InSn5 (F222)

The starting structure is that of Sn (I4_1/amd), with 1/6 of the Sn replaced by In in one ordered arrangement.

Method
We optimised the atoms and lattice with plane-wave PBE in VASP, keeping the symmetry. For comparison we relaxed it with the machine-learned potential PET-OMat-S.

Computing times, on virtual CPUs of a shared server
Method | k-points | One run
PBE (VASP) | 12×12×12 | 2.9 min on 8 CPUs
PET-OMat-S | n/a | under 1 s on 1 CPU
One run is the wall time to compute the 6-atom cell from scratch, at fixed geometry with those k-points, plus any analysis of its bands, orbitals and charges, which differs between methods.

The density of states is a broadened average over interpolated bands, and can be 20% or more from the value at the Fermi level itself. The k-mesh alone can make changes of about 3% in the density of states, so its trend here is hardly resolved.

Structure
The crystal is orthorhombic (F222). Its primitive cell in fractional coordinates:
a, b, c = 3.227, 4.48, 12.711 Å; α, β, γ = 87.38°, 97.29°, 111.11°
In 0 0 0
Sn 0.4161 0.5 0.8323
Sn 0.75 0.5 0.5
Sn 0.3338 0 0.6677
Sn 0.0839 0.5 0.1677
Sn 0.6662 0 0.3323

Properties
Method | Formation energy (eV/atom) | Volume per atom (Å³) | Bulk modulus (GPa) | Density of states at E_F (states/eV per atom)
PBE | 0.041 | 28.34 | n/a | 0.51
PET-OMat-S | 0.019 | 28.16 | 44 | n/a

It has no band gap in PBE, and the states at the Fermi level are mainly Sn p.

Stability
At 0 K, PET-OMat-S finds no imaginary vibration in a supercell of 48 atoms. In PBE it is unstable against its elements.